Relaxed structures from a DFT study of Au on Si's site in Si (Fd-3m)

They can include metastable forms and reference structures, such as a clean host or a free molecule. Learned potentials proposed many of the starting structures, and made any amorphous part.

A periodic cell (AuSi53, charge -1), relaxed in r2SCAN:
54
Lattice="8.1665 -8.1665 0 8.1665 0 8.1665 0 -8.1665 8.1665" pbc="T T T"
Si 4.763 -3.404 2.008
Si 7.574 -6.226 2.136
Si 1.958 -0.576 2.134
Si 8.838 -10.193 3.417
Si 6.126 -7.498 3.424
Si 3.406 -4.758 3.389
Si 4.765 -6.122 4.747
Si 2.041 -3.399 4.744
Si 7.483 -3.407 4.744
Si 4.761 -0.686 4.742
Si 7.474 -8.859 4.796
Si 10.226 -6.106 4.801
Si 8.893 -12.932 6.103
Si 11.58 -10.221 6.116
Si 8.849 -7.485 6.14
Si 3.404 -7.442 6.1
Si 6.111 -4.752 6.119
Si 6.113 -10.223 6.16
Si 7.512 -11.597 7.479
Si 10.22 -8.857 7.481
Si 4.741 -8.821 7.476
Si 12.958 -6.15 7.478
Si 2.08 -6.098 7.466
Si 7.478 -6.113 7.48
Si 4.762 -3.401 7.501
Si 10.182 -3.37 7.481
Si 7.444 -0.706 7.461
Au 8.844 -15.653 8.733
Si 6.202 -13.009 8.85
Si 11.572 -12.933 8.803
Si 14.292 -10.205 8.802
Si 3.328 -10.126 8.85
Si 8.857 -10.22 8.851
Si 6.116 -7.477 8.851
Si 11.579 -7.492 8.852
Si 8.839 -4.751 8.851
Si 10.223 -11.592 10.197
Si 12.953 -8.858 10.197
Si 7.488 -8.847 10.194
Si 4.747 -6.11 10.199
Si 10.206 -6.125 10.197
Si 7.478 -3.373 10.196
Si 11.569 -15.634 11.592
Si 8.862 -12.94 11.585
Si 14.3 -12.928 11.563
Si 6.121 -10.215 11.55
Si 11.567 -10.204 11.564
Si 8.846 -7.487 11.568
Si 12.932 -11.568 12.926
Si 10.208 -8.844 12.934
Si 7.49 -6.124 12.933
Si 14.287 -15.694 14.258
Si 11.586 -12.91 14.331
Si 8.802 -10.206 14.264

A periodic cell (AuSi53, charge -1, atomic moments summing to 0.9 μB), relaxed in r2SCAN:
54
Lattice="8.1665 -8.1665 0 8.1665 0 8.1665 0 -8.1665 8.1665" pbc="T T T"
Si 7.48 -6.143 2.012
Si 4.764 -3.401 2.041
Si 2.031 -0.678 2.012
Si 8.863 -10.196 3.375
Si 6.132 -7.469 3.377
Si 3.402 -4.763 3.414
Si 7.49 -8.842 4.729
Si 10.204 -6.131 4.729
Si 4.772 -6.135 4.753
Si 2.03 -3.394 4.755
Si 7.497 -3.405 4.758
Si 4.76 -0.67 4.757
Si 8.896 -12.929 6.144
Si 6.135 -10.201 6.113
Si 11.57 -10.208 6.12
Si 8.846 -7.486 6.108
Si 3.41 -7.438 6.143
Si 6.124 -4.763 6.119
Si 7.498 -11.569 7.471
Si 4.769 -8.836 7.47
Si 10.205 -8.843 7.476
Si 2.123 -6.053 7.517
Si 7.49 -6.126 7.476
Si 12.924 -6.131 7.472
Si 4.765 -3.401 7.477
Si 10.201 -3.404 7.473
Si 7.417 -0.74 7.545
Au 8.861 -15.636 8.73
Si 6.123 -12.93 8.834
Si 11.607 -12.894 8.844
Si 3.406 -10.206 8.834
Si 14.255 -10.243 8.849
Si 8.848 -10.205 8.852
Si 6.13 -7.485 8.852
Si 11.565 -7.487 8.852
Si 8.846 -4.765 8.853
Si 10.214 -11.568 10.207
Si 12.926 -8.853 10.209
Si 7.492 -8.841 10.214
Si 4.768 -6.118 10.206
Si 10.205 -6.127 10.214
Si 7.48 -3.404 10.209
Si 11.558 -15.669 11.539
Si 8.83 -12.946 11.538
Si 14.307 -12.946 11.591
Si 6.127 -10.206 11.578
Si 11.552 -10.194 11.59
Si 8.848 -7.485 11.597
Si 12.931 -11.569 12.924
Si 10.204 -8.834 12.975
Si 7.497 -6.131 12.975
Si 14.293 -15.689 14.317
Si 11.559 -12.938 14.277
Si 8.81 -10.2 14.318

A periodic cell (AuSi53, charge +1), relaxed in r2SCAN:
54
Lattice="8.1665 -8.1665 0 8.1665 0 8.1665 0 -8.1665 8.1665" pbc="T T T"
Si 7.447 -6.115 2.013
Si 4.765 -3.4 2.049
Si 2.059 -0.71 2.013
Si 8.83 -10.207 3.355
Si 6.121 -7.503 3.357
Si 3.4 -4.766 3.389
Si 7.491 -8.841 4.729
Si 4.777 -6.119 4.74
Si 10.199 -6.134 4.733
Si 2.048 -3.395 4.745
Si 7.48 -3.4 4.756
Si 4.76 -0.686 4.752
Si 6.139 -10.196 6.103
Si 11.558 -10.199 6.109
Si 8.844 -7.489 6.101
Si 3.418 -7.436 6.149
Si 6.135 -4.774 6.108
Si 8.891 -12.924 6.154
Si 4.762 -3.405 7.438
Si 7.513 -11.54 7.467
Si 4.797 -8.819 7.464
Si 10.201 -8.841 7.468
Si 7.494 -6.13 7.468
Si 12.896 -6.145 7.473
Si 10.188 -3.433 7.475
Si 2.183 -5.997 7.569
Si 7.352 -0.798 7.619
Au 8.862 -15.635 8.677
Si 6.115 -12.916 8.763
Si 3.419 -10.214 8.763
Si 11.655 -12.845 8.887
Si 14.196 -10.302 8.896
Si 8.854 -10.189 8.853
Si 6.147 -7.478 8.852
Si 11.548 -7.495 8.854
Si 8.839 -4.783 8.854
Si 10.225 -11.53 10.212
Si 12.885 -8.866 10.217
Si 7.503 -8.83 10.216
Si 4.804 -6.108 10.21
Si 10.195 -6.137 10.215
Si 7.468 -3.445 10.217
Si 11.567 -15.634 11.519
Si 8.865 -12.937 11.518
Si 14.31 -12.955 11.629
Si 6.133 -10.199 11.556
Si 11.544 -10.191 11.63
Si 8.849 -7.484 11.606
Si 12.929 -11.571 12.942
Si 10.195 -8.818 12.997
Si 7.511 -6.142 12.997
Si 14.293 -15.682 14.332
Si 11.553 -12.945 14.269
Si 8.823 -10.196 14.337

A periodic cell (AuSi53, charge +1, atomic moments summing to 0.9 μB), relaxed in r2SCAN:
54
Lattice="8.1665 -8.1665 0 8.1665 0 8.1665 0 -8.1665 8.1665" pbc="T T T"
Si 7.466 -6.119 2.127
Si 4.764 -3.403 2.058
Si 2.064 -0.681 2.127
Si 8.825 -10.213 3.413
Si 6.104 -7.511 3.419
Si 3.393 -4.772 3.396
Si 7.485 -8.845 4.78
Si 4.754 -6.113 4.768
Si 10.213 -6.122 4.784
Si 2.054 -3.407 4.765
Si 7.471 -3.398 4.765
Si 4.772 -0.694 4.766
Si 8.84 -12.935 6.112
Si 6.123 -10.215 6.128
Si 11.573 -10.21 6.128
Si 3.404 -7.5 6.109
Si 8.848 -7.485 6.132
Si 6.12 -4.762 6.128
Si 7.439 -0.711 7.448
Si 7.5 -11.567 7.479
Si 4.774 -8.835 7.479
Si 10.21 -8.849 7.48
Si 2.087 -6.094 7.452
Si 7.487 -6.12 7.481
Si 12.922 -6.135 7.479
Si 4.763 -3.402 7.487
Si 10.197 -3.402 7.482
Au 8.844 -15.654 8.825
Si 6.142 -12.949 8.815
Si 11.575 -12.932 8.831
Si 3.388 -10.186 8.817
Si 8.854 -10.21 8.845
Si 14.286 -10.206 8.831
Si 6.132 -7.481 8.845
Si 11.564 -7.489 8.845
Si 8.842 -4.761 8.846
Si 10.216 -11.574 10.191
Si 7.494 -8.845 10.194
Si 12.928 -8.85 10.192
Si 4.772 -6.117 10.192
Si 10.202 -6.127 10.195
Si 7.483 -3.393 10.19
Si 11.592 -15.62 11.585
Si 8.875 -12.921 11.58
Si 14.293 -12.919 11.561
Si 6.135 -10.199 11.559
Si 11.573 -10.214 11.56
Si 8.847 -7.487 11.559
Si 12.932 -11.568 12.924
Si 10.209 -8.846 12.91
Si 7.49 -6.122 12.909
Si 14.288 -15.635 14.269
Si 11.574 -12.919 14.296
Si 8.857 -10.204 14.275

A periodic cell (AuSi53, charge -3), relaxed in r2SCAN:
54
Lattice="8.1665 -8.1665 0 8.1665 0 8.1665 0 -8.1665 8.1665" pbc="T T T"
Si 4.71 -3.35 2.039
Si 1.944 -0.575 2
Si 7.427 -6.066 2.076
Si 8.896 -10.169 3.384
Si 6.132 -7.438 3.409
Si 3.403 -4.759 3.43
Si 7.489 -8.844 4.734
Si 10.209 -6.124 4.739
Si 4.762 -6.147 4.773
Si 2.013 -3.409 4.762
Si 7.507 -3.4 4.778
Si 4.768 -0.659 4.761
Si 8.901 -12.954 6.146
Si 6.141 -10.204 6.136
Si 11.577 -10.222 6.125
Si 8.844 -7.483 6.124
Si 3.406 -7.443 6.143
Si 6.109 -4.753 6.138
Si 7.484 -11.604 7.485
Si 4.747 -8.847 7.48
Si 10.209 -8.85 7.482
Si 2.046 -6.138 7.496
Si 7.481 -6.117 7.491
Si 12.956 -6.116 7.483
Si 4.759 -3.398 7.524
Si 10.204 -3.375 7.482
Si 7.491 -0.664 7.5
Au 8.745 -15.534 8.813
Si 11.556 -12.955 8.808
Si 14.314 -10.186 8.806
Si 6.081 -12.889 8.901
Si 8.849 -10.229 8.852
Si 3.343 -10.145 8.892
Si 6.118 -7.492 8.859
Si 11.587 -7.487 8.851
Si 8.851 -4.751 8.859
Si 10.208 -11.608 10.207
Si 7.489 -8.858 10.211
Si 12.968 -8.841 10.206
Si 4.739 -6.129 10.211
Si 10.217 -6.125 10.21
Si 7.493 -3.366 10.208
Si 11.538 -15.697 11.555
Si 8.801 -12.934 11.582
Si 14.301 -12.932 11.567
Si 6.119 -10.211 11.595
Si 11.562 -10.199 11.56
Si 8.845 -7.484 11.586
Si 12.933 -11.565 12.926
Si 10.211 -8.847 12.953
Si 7.483 -6.123 12.955
Si 14.301 -15.7 14.309
Si 11.563 -12.932 14.301
Si 8.797 -10.198 14.311

A periodic cell (AuSi53, charge -2, atomic moments summing to 0.5 μB), relaxed in r2SCAN:
54
Lattice="8.1665 -8.1665 0 8.1665 0 8.1665 0 -8.1665 8.1665" pbc="T T T"
Si 4.751 -3.39 2.025
Si 7.519 -6.168 2.08
Si 1.982 -0.603 2.063
Si 8.871 -10.182 3.399
Si 6.128 -7.459 3.408
Si 3.401 -4.755 3.414
Si 7.482 -8.845 4.754
Si 4.76 -6.132 4.76
Si 10.215 -6.115 4.759
Si 2.024 -3.396 4.758
Si 7.496 -3.4 4.758
Si 4.76 -0.668 4.754
Si 8.897 -12.938 6.125
Si 6.127 -10.21 6.136
Si 11.578 -10.217 6.124
Si 8.846 -7.481 6.126
Si 3.402 -7.439 6.124
Si 6.11 -4.748 6.126
Si 7.496 -11.595 7.478
Si 4.746 -8.836 7.476
Si 10.211 -8.848 7.481
Si 2.06 -6.118 7.481
Si 7.481 -6.113 7.482
Si 12.951 -6.127 7.476
Si 4.761 -3.398 7.513
Si 10.196 -3.368 7.478
Si 7.465 -0.683 7.474
Au 8.826 -15.631 8.769
Si 11.561 -12.94 8.802
Si 14.302 -10.191 8.8
Si 11.579 -7.484 8.85
Si 6.148 -12.955 8.879
Si 3.36 -10.156 8.875
Si 8.849 -10.219 8.85
Si 6.116 -7.48 8.851
Si 8.846 -4.747 8.851
Si 10.211 -11.597 10.199
Si 7.486 -8.846 10.204
Si 12.959 -8.845 10.198
Si 4.74 -6.117 10.201
Si 10.209 -6.12 10.204
Si 7.486 -3.365 10.198
Si 11.558 -15.667 11.57
Si 8.825 -12.94 11.573
Si 14.301 -12.928 11.557
Si 6.12 -10.208 11.576
Si 11.561 -10.197 11.556
Si 8.845 -7.481 11.579
Si 12.931 -11.563 12.916
Si 10.209 -8.842 12.945
Si 7.484 -6.117 12.945
Si 14.288 -15.692 14.282
Si 11.571 -12.917 14.305
Si 8.796 -10.197 14.286

A periodic cell (AuSi53, atomic moments summing to 0.4 μB), relaxed in r2SCAN:
54
Lattice="8.1665 -8.1665 0 8.1665 0 8.1665 0 -8.1665 8.1665" pbc="T T T"
Si 4.764 -3.402 2.027
Si 7.507 -6.171 2.068
Si 2.007 -0.647 2.068
Si 8.834 -10.203 3.384
Si 6.123 -7.501 3.389
Si 3.403 -4.762 3.387
Si 4.771 -6.121 4.742
Si 2.044 -3.397 4.744
Si 7.482 -3.404 4.749
Si 4.76 -0.685 4.747
Si 7.483 -8.85 4.76
Si 10.211 -6.121 4.765
Si 8.893 -12.923 6.13
Si 6.127 -10.208 6.131
Si 11.568 -10.209 6.113
Si 8.845 -7.487 6.119
Si 3.416 -7.439 6.125
Si 6.124 -4.764 6.113
Si 7.513 -11.564 7.474
Si 4.772 -8.82 7.472
Si 10.208 -8.849 7.475
Si 7.485 -6.123 7.474
Si 12.922 -6.149 7.477
Si 2.145 -6.035 7.511
Si 4.765 -3.402 7.468
Si 10.184 -3.407 7.479
Si 7.394 -0.757 7.538
Au 8.861 -15.638 8.691
Si 6.157 -12.962 8.803
Si 11.619 -12.883 8.849
Si 3.374 -10.172 8.803
Si 14.242 -10.254 8.852
Si 8.856 -10.203 8.854
Si 6.132 -7.477 8.853
Si 11.561 -7.496 8.854
Si 8.837 -4.77 8.855
Si 10.224 -11.559 10.207
Si 12.915 -8.864 10.209
Si 7.497 -8.837 10.206
Si 4.778 -6.108 10.207
Si 10.2 -6.132 10.207
Si 7.47 -3.414 10.208
Si 8.861 -12.941 11.548
Si 11.566 -15.636 11.552
Si 14.304 -12.942 11.602
Si 6.127 -10.207 11.552
Si 11.554 -10.197 11.602
Si 8.848 -7.485 11.59
Si 12.93 -11.569 12.937
Si 10.201 -8.83 12.97
Si 7.501 -6.133 12.97
Si 14.287 -15.687 14.297
Si 11.568 -12.93 14.299
Si 8.814 -10.205 14.302

A periodic cell (AuSi127, charge -1), relaxed in r2SCAN:
128
Lattice="10.8887 -10.8887 0 10.8887 0 10.8887 0 -10.8887 10.8887" pbc="T T T"
Si 7.527 -6.167 2.029
Si 4.724 -3.36 2.029
Si 10.286 -8.949 2.149
Si 1.968 -0.575 2.149
Si 11.558 -12.918 3.425
Si 8.839 -10.226 3.437
Si 6.134 -7.492 3.396
Si 3.397 -4.752 3.395
Si 4.765 -6.122 4.746
Si 7.485 -3.408 4.745
Si 10.194 -11.583 4.801
Si 7.481 -8.852 4.769
Si 12.95 -8.829 4.803
Si 10.216 -6.126 4.764
Si 2.036 -3.401 4.764
Si 4.772 -0.675 4.769
Si 11.575 -15.645 6.12
Si 14.293 -12.93 6.121
Si 6.133 -10.205 6.119
Si 11.571 -10.207 6.134
Si 3.405 -7.485 6.108
Si 8.847 -7.486 6.121
Si 6.125 -4.765 6.114
Si 8.838 -12.942 6.157
Si 10.211 -14.306 7.499
Si 7.475 -11.567 7.497
Si 12.934 -11.571 7.489
Si 4.78 -8.844 7.457
Si 10.209 -8.843 7.488
Si 15.668 -8.846 7.498
Si 2.044 -6.116 7.463
Si 7.487 -6.124 7.484
Si 12.932 -6.108 7.5
Si 4.764 -3.404 7.483
Si 10.205 -3.412 7.462
Si 7.47 -0.685 7.455
Si 11.615 -18.376 8.822
Si 14.293 -15.657 8.843
Si 17.015 -12.932 8.842
Si 3.419 -10.167 8.81
Si 6.123 -7.485 8.843
Si 8.846 -4.76 8.843
Si 8.857 -15.673 8.866
Si 6.112 -12.925 8.864
Si 11.573 -12.934 8.852
Si 8.846 -10.205 8.851
Si 14.296 -10.209 8.851
Si 11.569 -7.481 8.852
Si 10.24 -17.048 10.203
Si 7.486 -14.296 10.208
Si 12.933 -14.297 10.21
Si 10.208 -11.571 10.21
Si 15.657 -11.571 10.21
Si 4.74 -11.54 10.199
Si 18.402 -8.877 10.199
Si 2.104 -8.812 10.171
Si 7.484 -8.844 10.21
Si 12.933 -8.844 10.21
Si 4.778 -6.113 10.209
Si 10.208 -6.118 10.21
Si 15.655 -6.119 10.207
Si 7.472 -3.415 10.208
Si 12.9 -3.366 10.204
Si 10.146 -0.716 10.168
Au 11.569 -21.098 11.454
Si 14.313 -18.362 11.528
Si 17.014 -15.652 11.546
Si 19.717 -12.943 11.526
Si 8.939 -18.473 11.567
Si 6.126 -15.652 11.572
Si 11.579 -15.67 11.572
Si 8.846 -12.934 11.572
Si 14.298 -12.937 11.572
Si 3.313 -12.831 11.568
Si 6.113 -10.2 11.572
Si 11.57 -10.208 11.571
Si 17.027 -10.215 11.572
Si 8.843 -7.479 11.572
Si 14.295 -7.481 11.572
Si 11.562 -4.747 11.572
Si 12.944 -17.037 12.921
Si 10.214 -14.301 12.921
Si 15.663 -14.301 12.927
Si 7.48 -11.565 12.921
Si 12.934 -11.572 12.928
Si 18.392 -11.581 12.922
Si 4.752 -8.832 12.925
Si 10.207 -8.844 12.928
Si 15.66 -8.85 12.922
Si 7.48 -6.111 12.927
Si 12.927 -6.115 12.921
Si 10.2 -3.375 12.92
Si 14.303 -21.076 14.327
Si 11.585 -18.384 14.314
Si 17.014 -18.372 14.289
Si 8.854 -15.666 14.282
Si 14.29 -15.66 14.286
Si 19.742 -15.641 14.285
Si 6.117 -12.925 14.284
Si 11.57 -12.937 14.287
Si 17.018 -12.929 14.288
Si 8.842 -10.208 14.287
Si 14.298 -10.208 14.287
Si 11.57 -7.479 14.287
Si 10.214 -11.565 15.641
Si 12.926 -8.851 15.641
Si 15.655 -17.011 15.656
Si 12.934 -14.295 15.65
Si 18.377 -14.29 15.655
Si 15.657 -11.57 15.652
Si 7.486 -8.844 15.652
Si 10.208 -6.118 15.65
Si 17.008 -21.098 17.007
Si 14.306 -18.359 17.047
Si 19.744 -18.378 17.018
Si 11.568 -15.658 17.008
Si 17.016 -15.651 17.02
Si 8.845 -12.933 16.993
Si 14.287 -12.925 17.018
Si 11.57 -10.209 17.014
Si 18.38 -17.016 18.379
Si 15.651 -14.287 18.379
Si 12.926 -11.563 18.384
Si 10.215 -8.852 18.384
Si 19.72 -21.138 19.694
Si 11.525 -12.929 19.708
Si 17.031 -18.379 19.754
Si 14.284 -15.629 19.755

A periodic cell (AuSi127, charge +1), relaxed in r2SCAN:
128
Lattice="10.8887 -10.8887 0 10.8887 0 10.8887 0 -10.8887 10.8887" pbc="T T T"
Si 10.172 -8.843 2.034
Si 7.488 -6.126 2.048
Si 4.766 -3.401 2.048
Si 2.061 -0.704 2.033
Si 11.544 -12.925 3.368
Si 8.843 -10.235 3.374
Si 6.122 -7.489 3.393
Si 3.401 -4.767 3.392
Si 7.486 -8.847 4.749
Si 10.208 -6.13 4.744
Si 2.043 -3.401 4.746
Si 4.763 -0.681 4.746
Si 10.207 -11.57 4.759
Si 12.93 -8.851 4.76
Si 4.763 -6.127 4.762
Si 7.491 -3.4 4.762
Si 11.571 -15.65 6.122
Si 8.848 -12.932 6.124
Si 14.288 -12.927 6.101
Si 6.13 -10.207 6.121
Si 11.568 -10.211 6.117
Si 3.407 -7.485 6.131
Si 8.852 -7.491 6.102
Si 6.127 -4.763 6.111
Si 10.214 -14.289 7.481
Si 7.492 -11.565 7.48
Si 12.933 -11.573 7.474
Si 15.647 -8.851 7.482
Si 4.779 -8.836 7.487
Si 10.207 -8.845 7.474
Si 2.055 -6.118 7.491
Si 7.491 -6.128 7.469
Si 12.928 -6.13 7.483
Si 4.761 -3.4 7.468
Si 10.198 -3.403 7.499
Si 7.481 -0.692 7.495
Si 8.853 -15.647 8.844
Si 14.3 -15.642 8.847
Si 6.136 -12.927 8.843
Si 11.572 -12.926 8.841
Si 17.005 -12.939 8.847
Si 8.854 -10.207 8.84
Si 14.285 -10.212 8.841
Si 6.138 -7.479 8.846
Si 11.567 -7.492 8.841
Si 8.84 -4.773 8.847
Si 11.6 -18.376 8.88
Si 3.415 -10.178 8.872
Si 10.229 -16.996 10.205
Si 7.501 -14.28 10.208
Si 12.935 -14.282 10.202
Si 10.214 -11.566 10.204
Si 15.643 -11.574 10.201
Si 4.789 -11.55 10.203
Si 12.927 -8.851 10.204
Si 18.35 -8.863 10.206
Si 7.499 -8.843 10.202
Si 4.814 -6.077 10.198
Si 10.205 -6.133 10.202
Si 15.641 -6.136 10.211
Si 7.44 -3.448 10.2
Si 12.916 -3.423 10.208
Si 2.181 -8.727 10.282
Si 10.077 -0.797 10.315
Au 11.581 -21.085 11.419
Si 8.847 -18.376 11.517
Si 6.127 -15.652 11.539
Si 3.407 -12.928 11.517
Si 14.393 -18.278 11.586
Si 17.015 -15.652 11.582
Si 11.578 -15.635 11.573
Si 19.635 -13.029 11.6
Si 8.858 -12.922 11.575
Si 14.288 -12.927 11.574
Si 6.147 -10.2 11.573
Si 11.57 -10.209 11.572
Si 16.993 -10.218 11.574
Si 8.853 -7.489 11.574
Si 14.283 -7.495 11.575
Si 11.562 -4.783 11.574
Si 12.951 -16.986 12.927
Si 10.217 -14.281 12.935
Si 15.647 -14.291 12.933
Si 7.5 -11.562 12.935
Si 12.929 -11.567 12.937
Si 18.336 -11.591 12.936
Si 15.642 -8.854 12.935
Si 4.799 -8.826 12.928
Si 10.212 -8.849 12.937
Si 7.49 -6.13 12.933
Si 12.925 -6.135 12.935
Si 10.189 -3.438 12.934
Si 11.597 -18.392 14.247
Si 14.286 -21.07 14.253
Si 17.032 -18.37 14.315
Si 19.731 -15.674 14.315
Si 8.853 -15.649 14.281
Si 14.295 -15.639 14.314
Si 6.132 -12.926 14.281
Si 11.572 -12.924 14.305
Si 16.99 -12.939 14.317
Si 8.856 -10.206 14.305
Si 14.286 -10.211 14.305
Si 11.569 -7.492 14.305
Si 15.656 -17.012 15.663
Si 12.931 -14.278 15.672
Si 18.372 -14.296 15.662
Si 10.214 -11.565 15.667
Si 15.639 -11.568 15.675
Si 7.502 -8.848 15.673
Si 12.93 -8.849 15.666
Si 10.21 -6.139 15.674
Si 17.012 -21.095 17.012
Si 14.29 -18.377 17.011
Si 11.573 -15.654 17.013
Si 17.014 -15.653 17.028
Si 8.848 -12.93 17.02
Si 11.572 -10.208 17.035
Si 19.75 -18.389 17.052
Si 14.279 -12.918 17.052
Si 18.377 -17.017 18.388
Si 15.652 -14.29 18.388
Si 12.918 -11.548 18.425
Si 10.229 -8.863 18.425
Si 17.003 -18.378 19.733
Si 14.288 -15.661 19.733
Si 19.738 -21.117 19.775
Si 11.551 -12.918 19.783

A periodic cell (AuSi127, atomic moments summing to 0.4 μB), relaxed in r2SCAN:
128
Lattice="10.8887 -10.8887 0 10.8887 0 10.8887 0 -10.8887 10.8887" pbc="T T T"
Si 7.508 -6.147 2.031
Si 4.744 -3.379 2.031
Si 10.224 -8.9 2.082
Si 2.01 -0.644 2.083
Si 11.55 -12.923 3.393
Si 8.839 -10.232 3.401
Si 6.129 -7.489 3.389
Si 3.4 -4.757 3.388
Si 4.764 -6.123 4.748
Si 10.214 -6.129 4.746
Si 2.039 -3.401 4.749
Si 7.489 -3.402 4.749
Si 10.2 -11.577 4.776
Si 7.484 -8.85 4.753
Si 12.938 -8.841 4.775
Si 4.766 -0.676 4.75
Si 11.574 -15.646 6.114
Si 8.843 -12.936 6.136
Si 14.291 -12.928 6.103
Si 6.133 -10.205 6.114
Si 11.569 -10.209 6.121
Si 3.406 -7.483 6.113
Si 8.85 -7.488 6.104
Si 6.126 -4.763 6.106
Si 10.213 -14.297 7.484
Si 7.483 -11.566 7.483
Si 12.934 -11.572 7.475
Si 4.782 -8.839 7.464
Si 10.207 -8.843 7.475
Si 15.657 -8.849 7.484
Si 2.049 -6.114 7.469
Si 7.49 -6.125 7.469
Si 12.929 -6.118 7.485
Si 4.763 -3.4 7.469
Si 10.204 -3.405 7.477
Si 7.478 -0.686 7.471
Si 11.609 -18.37 8.842
Si 8.854 -15.659 8.849
Si 14.298 -15.648 8.838
Si 6.123 -12.926 8.848
Si 11.572 -12.929 8.84
Si 17.011 -12.935 8.838
Si 3.421 -10.171 8.832
Si 8.85 -10.206 8.84
Si 14.29 -10.21 8.84
Si 6.132 -7.48 8.837
Si 11.568 -7.486 8.841
Si 8.843 -4.766 8.839
Si 10.235 -17.02 10.198
Si 7.494 -14.287 10.203
Si 12.935 -14.289 10.2
Si 10.21 -11.568 10.202
Si 15.65 -11.573 10.199
Si 4.765 -11.543 10.195
Si 18.373 -8.869 10.197
Si 2.15 -8.758 10.21
Si 7.491 -8.843 10.199
Si 12.931 -8.847 10.201
Si 4.798 -6.093 10.197
Si 10.206 -6.126 10.2
Si 15.648 -6.127 10.204
Si 7.457 -3.431 10.199
Si 12.909 -3.397 10.201
Si 10.108 -0.759 10.239
Au 11.584 -21.083 11.419
Si 8.894 -18.425 11.534
Si 6.127 -15.652 11.55
Si 3.358 -12.878 11.535
Si 14.356 -18.316 11.551
Si 11.579 -15.65 11.567
Si 17.015 -15.651 11.558
Si 19.674 -12.988 11.562
Si 8.852 -12.927 11.569
Si 14.293 -12.931 11.567
Si 6.131 -10.199 11.567
Si 11.57 -10.208 11.566
Si 17.008 -10.216 11.568
Si 8.848 -7.484 11.567
Si 14.289 -7.488 11.569
Si 11.561 -4.766 11.568
Si 12.948 -17.01 12.918
Si 10.215 -14.29 12.923
Si 15.654 -14.296 12.924
Si 7.49 -11.564 12.924
Si 12.931 -11.569 12.927
Si 18.36 -11.586 12.925
Si 15.652 -8.851 12.924
Si 4.776 -8.829 12.92
Si 10.21 -8.846 12.927
Si 7.485 -6.12 12.924
Si 12.927 -6.124 12.924
Si 10.194 -3.409 12.923
Si 14.292 -21.073 14.281
Si 11.591 -18.391 14.271
Si 17.023 -18.371 14.296
Si 8.853 -15.657 14.277
Si 19.735 -15.659 14.296
Si 14.293 -15.649 14.295
Si 6.124 -12.926 14.278
Si 11.572 -12.93 14.291
Si 17.002 -12.934 14.298
Si 8.849 -10.206 14.291
Si 14.293 -10.209 14.291
Si 11.569 -7.484 14.291
Si 10.213 -11.565 15.649
Si 12.929 -8.848 15.648
Si 15.655 -17.012 15.655
Si 12.933 -14.286 15.656
Si 18.374 -14.292 15.653
Si 15.648 -11.568 15.659
Si 7.493 -8.845 15.657
Si 10.209 -6.129 15.658
Si 17.01 -21.096 17.004
Si 14.296 -18.369 17.023
Si 19.747 -18.384 17.03
Si 11.57 -15.656 17.005
Si 17.015 -15.652 17.018
Si 8.847 -12.931 17.003
Si 14.282 -12.92 17.03
Si 11.571 -10.207 17.017
Si 18.378 -17.016 18.377
Si 15.651 -14.288 18.377
Si 12.922 -11.552 18.399
Si 10.224 -8.857 18.399
Si 19.731 -21.124 19.732
Si 17.016 -18.377 19.737
Si 14.287 -15.645 19.738
Si 11.542 -12.921 19.743
